Computed properties of Sc2Ni2N3I3 (P-6m2)

Sc2Ni2N3I3 was built from Y2Mn2N3Cl3 (P-6m2; itself made from YMnO3 by substitution) by replacing Y by In, then replacing In by Sc, then replacing Mn by Ni, then replacing Cl by I.

How was it computed?
We optimised the atoms and lattice with plane-wave PBE in our DFT code, keeping the symmetry. We then ran r2SCAN (our DFT code) on the result. For comparison we relaxed it with the machine-learned potential PET-OMat-S.

Computing times, on virtual CPUs of a shared Intel Xeon (Granite Rapids) server
Method | k-points | One run
PBE (our DFT code) | 11×11×2 | 2.6 min on 2 CPUs
r2SCAN (our DFT code) | 11×11×2 | 2.6 min on 6 CPUs
HSEsol (our DFT code) | 6×6×1 | 3.7 min on 4 CPUs
PET-OMat-S | n/a | under 1 s on 1 CPU
One run is the wall time to compute the 10-atom cell from scratch, at fixed geometry with those k-points, plus any analysis of its bands, orbitals and charges, which differs between methods.

A machine-learned potential finds that this structure, once disturbed, distorts and gains at least 427 meV per atom. The density of states is a broadened average over interpolated bands, and can be 20% or more from the value at the Fermi level itself. The formation energy's elemental references include the I2 molecule. The spins were started parallel, and another order may lie lower.

Where are the atoms?
Hexagonal, P-6m2 (No. 187), with a = 3.848 Å, c = 14.983 Å
N 2h (1/3, 2/3, 0.1504), 1b (0, 0, 1/2)
I 2i (2/3, 1/3, 0.3304), 1a (0, 0, 0)
Ni 1f (2/3, 1/3, 1/2), 1c (1/3, 2/3, 0)
Sc 2g (0, 0, 0.1864)

What does the calculation predict?
Method | Formation energy (eV/atom) | Spin moment per atom (μB) | Volume per atom (Å³) | Density of states at E_F (states/eV per atom)
PBE | 0.024 | 0.13 | 19.21 | 0.31
PET-OMat-S | −0.019 | n/a | 19.15 | n/a
r2SCAN | n/a | 0.33 | n/a | 0.29

It has no band gap in PBE, and the states at the Fermi level are mainly Ni d and N p. Local-orbital LDA in the program CP2K has no result, as it didn't converge within the allowed steps.

What is known of its stability?
At 0 K, PET-OMat-S finds it unstable, with imaginary vibration at the zone centre (down to 251i cm⁻¹). In PBE it is unstable against its elements.